Relaxed structures: TiNbAl4

Films of TiNbAl4 with (010) faces were cut to different thicknesses. Each has the bulk's composition, and bare surfaces. Indices refer to the conventional cell of the ordered crystal (Amm2). The in-plane lattice was held at the bulk's, and all atoms relaxed.

The (010) surface of TiNbAl4 (Amm2), 3.9 Å film, relaxed in PBE (GPAW):
12
Lattice="13.2144 0 0 0 3.7921 0 0 0 14.961" pbc="T T F"
Al 3.368 1.896 6.345
Al 1.2 0 6.404
Ti 5.585 0 6.541
Al 9.852 0 6.522
Al 11.955 1.896 6.567
Nb 7.683 1.896 6.795
Nb 1.075 1.896 8.166
Al 3.245 0 8.439
Ti 12.192 0 8.42
Al 5.348 1.896 8.394
Al 7.807 0 8.557
Al 9.975 1.896 8.616

The (010) surface of TiNbAl4 (Amm2), 5.9 Å film, relaxed in PBE (GPAW):
18
Lattice="13.2144 0 0 0 3.7921 0 0 0 16.922" pbc="T T F"
Al 9.862 0 6.427
Al 3.332 1.896 6.436
Al 1.294 0 6.522
Ti 5.498 0 6.522
Al 11.919 1.896 6.55
Nb 7.76 1.896 6.61
Al 3.32 0 8.461
Al 7.587 0 8.461
Ti 12.183 0 8.461
Nb 1.042 1.896 8.461
Al 5.6 1.896 8.461
Al 9.869 1.896 8.461
Nb 7.76 1.896 10.312
Al 1.294 0 10.4
Ti 5.498 0 10.4
Al 11.919 1.896 10.372
Al 9.862 0 10.495
Al 3.332 1.896 10.486

The (010) surface of TiNbAl4 (Amm2), 7.8 Å film, relaxed in PBE (GPAW):
24
Lattice="13.2144 0 0 0 3.7921 0 0 0 18.883" pbc="T T F"
Al 9.894 0 6.387
Al 3.309 1.896 6.427
Ti 5.51 0 6.459
Nb 7.775 1.896 6.538
Al 11.946 1.896 6.546
Al 1.236 0 6.562
Al 7.62 0 8.387
Al 5.586 1.896 8.372
Al 9.891 1.896 8.449
Al 3.304 0 8.456
Ti 12.14 0 8.497
Nb 1.075 1.896 8.544
Nb 7.682 1.896 10.339
Ti 5.533 0 10.386
Al 9.911 0 10.427
Al 3.284 1.896 10.434
Al 1.013 0 10.496
Al 12.193 1.896 10.511
Al 7.843 0 12.321
Nb 1.167 1.896 12.345
Al 5.339 1.896 12.337
Ti 12.118 0 12.424
Al 3.287 0 12.496
Al 9.917 1.896 12.456
